Relaxed structures: BaAg2TiF8

In BaAg2TiF8, one Ti atom in 4 was replaced by V, Ga or In. All runs used one cell of 48 atoms, in which the atoms and the lattice relaxed.

V substituting for Ti in BaAg2TiF8 (P2/m), 1 in 4, spin-polarized, relaxed in r2SCAN:
{"group": "C2/m", "cell": {"a": 11.005, "b": 15.2, "c": 10.091, "beta": 117.01}, "sites": [["Ag", "8j", 0.1257, 0.3772, 0.2524], ["Ag", "8j", 0.127, 0.1226, 0.2533], ["Ba", "4e", 0.25, 0.25, 0], ["Ba", "4h", 0, 0.2511, 0.5], ["F", "4i", 0.0142, 0.5, 0.3285], ["F", "4i", 0.0226, 0, 0.3277], ["F", "4i", 0.2248, 0.5, 0.1721], ["F", "4i", 0.2269, 0, 0.1713], ["F", "8j", 0.0024, 0.2506, 0.76], ["F", "8j", 0.1185, 0.4092, 0.9314], ["F", "8j", 0.12, 0.0909, 0.9301], ["F", "8j", 0.1306, 0.4092, 0.5612], ["F", "8j", 0.1308, 0.091, 0.5683], ["F", "8j", 0.2463, 0.2504, 0.74], ["Ti", "2c", 0, 0, 0.5], ["Ti", "4i", 0.2496, 0.5, 0.0004], ["V", "2d", 0, 0.5, 0.5]]}

V substituting for Ti in BaAg2TiF8 (P2/m), 1 in 4, spin-polarized, relaxed in PBEsol:
{"group": "C2/m", "cell": {"a": 11.06, "b": 15.06, "c": 10.237, "beta": 118.19}, "sites": [["Ag", "8j", 0.126, 0.3759, 0.2512], ["Ag", "8j", 0.1271, 0.1232, 0.2536], ["Ba", "4e", 0.25, 0.25, 0], ["Ba", "4h", 0, 0.2515, 0.5], ["F", "4i", 0.0211, 0.5, 0.3355], ["F", "4i", 0.035, 0, 0.3384], ["F", "4i", 0.2132, 0.5, 0.1636], ["F", "4i", 0.2185, 0, 0.1612], ["F", "8j", 0.0006, 0.2509, 0.248], ["F", "8j", 0.1183, 0.4079, 0.9242], ["F", "8j", 0.1206, 0.0915, 0.9193], ["F", "8j", 0.1304, 0.0919, 0.5789], ["F", "8j", 0.131, 0.4082, 0.5692], ["F", "8j", 0.2486, 0.2513, 0.7481], ["Ti", "2c", 0, 0, 0.5], ["Ti", "4i", 0.2488, 0.5, 0.0014], ["V", "2d", 0, 0.5, 0.5]]}

V substituting for Ti in BaAg2TiF8 (P2/m), 1 in 4, spin-polarized, relaxed in HSE06:
{"group": "C2/m", "cell": {"a": 11.441, "b": 15.209, "c": 10.634, "beta": 120.3}, "sites": [["Ag", "8j", 0.1262, 0.3752, 0.2487], ["Ag", "8j", 0.1268, 0.1225, 0.2534], ["Ba", "4e", 0.25, 0.25, 0], ["Ba", "4h", 0, 0.2517, 0.5], ["F", "4i", 0.0166, 0.5, 0.342], ["F", "4i", 0.0301, 0, 0.3444], ["F", "4i", 0.2174, 0.5, 0.1565], ["F", "4i", 0.221, 0, 0.1542], ["F", "8j", 0.0059, 0.2504, 0.2594], ["F", "8j", 0.1199, 0.4091, 0.9223], ["F", "8j", 0.1229, 0.0907, 0.9193], ["F", "8j", 0.1285, 0.0909, 0.5789], ["F", "8j", 0.1289, 0.4094, 0.5711], ["F", "8j", 0.2464, 0.2483, 0.2406], ["Ti", "2c", 0, 0, 0.5], ["Ti", "4i", 0.2488, 0.5, 0.001], ["V", "2d", 0, 0.5, 0.5]]}

Ga substituting for Ti in BaAg2TiF8 (P2/m), 1 in 4, spin-polarized, relaxed in r2SCAN:
{"group": "C2/m", "cell": {"a": 10.854, "b": 15.068, "c": 10.056, "beta": 115.83}, "sites": [["Ag", "8j", 0.1236, 0.3784, 0.2672], ["Ag", "8j", 0.1319, 0.1232, 0.2574], ["Ba", "4e", 0.25, 0.25, 0], ["Ba", "4h", 0, 0.2527, 0.5], ["F", "4i", 0.02, 0, 0.3247], ["F", "4i", 0.025, 0.5, 0.3235], ["F", "4i", 0.2261, 0, 0.1717], ["F", "4i", 0.2276, 0.5, 0.1756], ["F", "8j", 0.0038, 0.2482, 0.7617], ["F", "8j", 0.1173, 0.0913, 0.9328], ["F", "8j", 0.1201, 0.4082, 0.9357], ["F", "8j", 0.1311, 0.0914, 0.5626], ["F", "8j", 0.132, 0.4067, 0.5638], ["F", "8j", 0.2491, 0.2566, 0.2603], ["Ga", "2d", 0, 0.5, 0.5], ["Ti", "2c", 0, 0, 0.5], ["Ti", "4i", 0.2493, 0, 0.9977]]}

Ga substituting for Ti in BaAg2TiF8 (P2/m), 1 in 4, spin-polarized, relaxed in PBEsol:
{"group": "C2/m", "cell": {"a": 10.888, "b": 14.932, "c": 10.161, "beta": 116.52}, "sites": [["Ag", "8j", 0.124, 0.3774, 0.2684], ["Ag", "8j", 0.1315, 0.1237, 0.2563], ["Ba", "4e", 0.25, 0.25, 0], ["Ba", "4h", 0, 0.2523, 0.5], ["F", "4i", 0.0265, 0, 0.3304], ["F", "4i", 0.0329, 0.5, 0.3285], ["F", "4i", 0.2193, 0, 0.1673], ["F", "4i", 0.2228, 0.5, 0.1689], ["F", "8j", 0.0027, 0.2473, 0.7556], ["F", "8j", 0.1169, 0.0922, 0.9288], ["F", "8j", 0.121, 0.4074, 0.929], ["F", "8j", 0.131, 0.0922, 0.5686], ["F", "8j", 0.1319, 0.4054, 0.5695], ["F", "8j", 0.2458, 0.2567, 0.2533], ["Ga", "2d", 0, 0.5, 0.5], ["Ti", "2c", 0, 0, 0.5], ["Ti", "4i", 0.2486, 0, 0.9984]]}

In substituting for Ti in BaAg2TiF8 (P2/m), 1 in 4, spin-polarized, relaxed in r2SCAN (doubtful: two programs disagree under PBEsol):
{"group": "C2/m", "cell": {"a": 10.954, "b": 15.233, "c": 10.064, "beta": 116.61}, "sites": [["Ag", "8j", 0.1256, 0.3761, 0.264], ["Ag", "8j", 0.1284, 0.1227, 0.251], ["Ba", "4e", 0.25, 0.25, 0], ["Ba", "4h", 0, 0.2476, 0.5], ["F", "4i", 0.0208, 0, 0.3254], ["F", "4i", 0.037, 0.5, 0.3124], ["F", "4i", 0.2321, 0.5, 0.1723], ["F", "4i", 0.2441, 0, 0.1866], ["F", "8j", 0.0042, 0.2471, 0.7623], ["F", "8j", 0.1178, 0.0894, 0.9434], ["F", "8j", 0.1208, 0.4074, 0.9357], ["F", "8j", 0.1308, 0.0902, 0.566], ["F", "8j", 0.1389, 0.3958, 0.5558], ["F", "8j", 0.2474, 0.2577, 0.2567], ["In", "2d", 0, 0.5, 0.5], ["Ti", "2c", 0, 0, 0.5], ["Ti", "4i", 0.2483, 0.5, 0.9971]]}

In substituting for Ti in BaAg2TiF8 (P2/m), 1 in 4, spin-polarized, relaxed in PBEsol (doubtful: two programs disagree under PBEsol):
{"group": "C2/m", "cell": {"a": 10.977, "b": 15.093, "c": 10.178, "beta": 117.26}, "sites": [["Ag", "8j", 0.1251, 0.3751, 0.2659], ["Ag", "8j", 0.1279, 0.1235, 0.2507], ["Ba", "4e", 0.25, 0.25, 0], ["Ba", "4h", 0, 0.2471, 0.5], ["F", "4i", 0.0267, 0, 0.3311], ["F", "4i", 0.0421, 0.5, 0.3171], ["F", "4i", 0.2284, 0.5, 0.1656], ["F", "4i", 0.2354, 0, 0.1821], ["F", "8j", 0.0038, 0.2462, 0.7565], ["F", "8j", 0.116, 0.0905, 0.9389], ["F", "8j", 0.1224, 0.4067, 0.9284], ["F", "8j", 0.1309, 0.0911, 0.5715], ["F", "8j", 0.1392, 0.3945, 0.5602], ["F", "8j", 0.2433, 0.258, 0.2495], ["In", "2d", 0, 0.5, 0.5], ["Ti", "2c", 0, 0, 0.5], ["Ti", "4i", 0.2497, 0, 0.0034]]}
